Relaxed structures: WS2

Shear strain was applied to WS2 between [0001] and [1-100]. The strain is the decrease of the right angle between them, in hundredths of a radian. Only the atoms relaxed in the strained cells.

WS2 (P63/mmc), +2.25% shear strain between [0001] and [1-100], relaxed in HSE06+D3 (VASP):
{"group": "C2/m", "cell": {"a": 5.445, "b": 3.144, "c": 12.584, "beta": 91.29}, "sites": [["S", "4i", 0.162, 0.5, 0.6263], ["S", "4i", 0.1745, 0.5, 0.8737], ["W", "4i", 0.1651, 0.5, 0.25]]}

WS2 (P63/mmc), +2.25% shear strain between [0001] and [1-100], relaxed in rVV10 (our DFT code):
{"group": "C2/m", "cell": {"a": 5.567, "b": 3.214, "c": 12.482, "beta": 91.29}, "sites": [["S", "4i", 0.1622, 0.5, 0.623], ["S", "4i", 0.1745, 0.5, 0.8769], ["W", "4i", 0.165, 0.5, 0.2501]]}

WS2 (P63/mmc), +2.25% shear strain between [0001] and [1-100], relaxed in r2SCAN+D3(BJ) (our DFT code):
{"group": "C2/m", "cell": {"a": 5.486, "b": 3.167, "c": 12.411, "beta": 91.29}, "sites": [["S", "4i", 0.1621, 0.5, 0.6242], ["S", "4i", 0.1744, 0.5, 0.8757], ["W", "4i", 0.1651, 0.5, 0.2501]]}

WS2 (P63/mmc), +2.25% shear strain between [0001] and [1-100], relaxed in rev-vdW-DF2 (VASP):
{"group": "C2/m", "cell": {"a": 5.485, "b": 3.167, "c": 12.393, "beta": 91.29}, "sites": [["S", "4i", 0.1622, 0.5, 0.6226], ["S", "4i", 0.1746, 0.5, 0.8773], ["W", "4i", 0.165, 0.5, 0.2501]]}

WS2 (P63/mmc), +2.25% shear strain between [0001] and [1-100], relaxed in optB88-vdW (CP2K):
{"group": "C2/m", "cell": {"a": 5.526, "b": 3.19, "c": 12.47, "beta": 91.29}, "sites": [["S", "4i", 0.162, 0.5, 0.6236], ["S", "4i", 0.1743, 0.5, 0.8762], ["W", "4i", 0.1652, 0.5, 0.2501]]}

WS2 (P63/mmc), +4.5% shear strain between [0001] and [1-100], relaxed in HSE06+D3 (VASP):
{"group": "C2/m", "cell": {"a": 5.447, "b": 3.144, "c": 12.586, "beta": 92.58}, "sites": [["S", "4i", 0.1616, 0.5, 0.6258], ["S", "4i", 0.1868, 0.5, 0.8732], ["W", "4i", 0.1592, 0.5, 0.2505]]}

WS2 (P63/mmc), +4.5% shear strain between [0001] and [1-100], relaxed in rVV10 (our DFT code):
{"group": "C2/m", "cell": {"a": 5.568, "b": 3.214, "c": 12.485, "beta": 92.58}, "sites": [["S", "4i", 0.1622, 0.5, 0.6226], ["S", "4i", 0.187, 0.5, 0.8766], ["W", "4i", 0.1587, 0.5, 0.2504]]}

WS2 (P63/mmc), +4.5% shear strain between [0001] and [1-100], relaxed in r2SCAN+D3(BJ) (our DFT code):
{"group": "C2/m", "cell": {"a": 5.487, "b": 3.167, "c": 12.414, "beta": 92.58}, "sites": [["S", "4i", 0.162, 0.5, 0.6238], ["S", "4i", 0.1866, 0.5, 0.8754], ["W", "4i", 0.1591, 0.5, 0.2504]]}

WS2 (P63/mmc), +4.5% shear strain between [0001] and [1-100], relaxed in rev-vdW-DF2 (VASP):
{"group": "C2/m", "cell": {"a": 5.486, "b": 3.167, "c": 12.395, "beta": 92.58}, "sites": [["S", "4i", 0.1617, 0.5, 0.6222], ["S", "4i", 0.1866, 0.5, 0.8769], ["W", "4i", 0.1592, 0.5, 0.2505]]}

WS2 (P63/mmc), +4.5% shear strain between [0001] and [1-100], relaxed in optB88-vdW (CP2K):
{"group": "C2/m", "cell": {"a": 5.527, "b": 3.19, "c": 12.472, "beta": 92.58}, "sites": [["S", "4i", 0.1621, 0.5, 0.6232], ["S", "4i", 0.1868, 0.5, 0.8759], ["W", "4i", 0.1589, 0.5, 0.2505]]}

WS2 (P63/mmc), +6.75% shear strain between [0001] and [1-100], relaxed in HSE06+D3 (VASP):
{"group": "C2/m", "cell": {"a": 5.448, "b": 3.144, "c": 12.59, "beta": 93.87}, "sites": [["S", "4i", 0.1713, 0.5, 0.6244], ["S", "4i", 0.2094, 0.5, 0.872], ["W", "4i", 0.143, 0.5, 0.2518]]}

WS2 (P63/mmc), +6.75% shear strain between [0001] and [1-100], relaxed in rVV10 (our DFT code):
{"group": "C2/m", "cell": {"a": 5.569, "b": 3.214, "c": 12.489, "beta": 93.87}, "sites": [["S", "4i", 0.1729, 0.5, 0.6216], ["S", "4i", 0.2107, 0.5, 0.8757], ["W", "4i", 0.1416, 0.5, 0.2513]]}

WS2 (P63/mmc), +6.75% shear strain between [0001] and [1-100], relaxed in r2SCAN+D3(BJ) (our DFT code):
{"group": "C2/m", "cell": {"a": 5.489, "b": 3.167, "c": 12.417, "beta": 93.87}, "sites": [["S", "4i", 0.172, 0.5, 0.6226], ["S", "4i", 0.2097, 0.5, 0.8743], ["W", "4i", 0.1425, 0.5, 0.2515]]}

WS2 (P63/mmc), +6.75% shear strain between [0001] and [1-100], relaxed in rev-vdW-DF2 (VASP):
{"group": "C2/m", "cell": {"a": 5.488, "b": 3.167, "c": 12.399, "beta": 93.87}, "sites": [["S", "4i", 0.1709, 0.5, 0.621], ["S", "4i", 0.2089, 0.5, 0.8758], ["W", "4i", 0.1435, 0.5, 0.2516]]}

WS2 (P63/mmc), +6.75% shear strain between [0001] and [1-100], relaxed in optB88-vdW (CP2K):
{"group": "C2/m", "cell": {"a": 5.529, "b": 3.19, "c": 12.476, "beta": 93.87}, "sites": [["S", "4i", 0.1724, 0.5, 0.6222], ["S", "4i", 0.2102, 0.5, 0.875], ["W", "4i", 0.1421, 0.5, 0.2514]]}
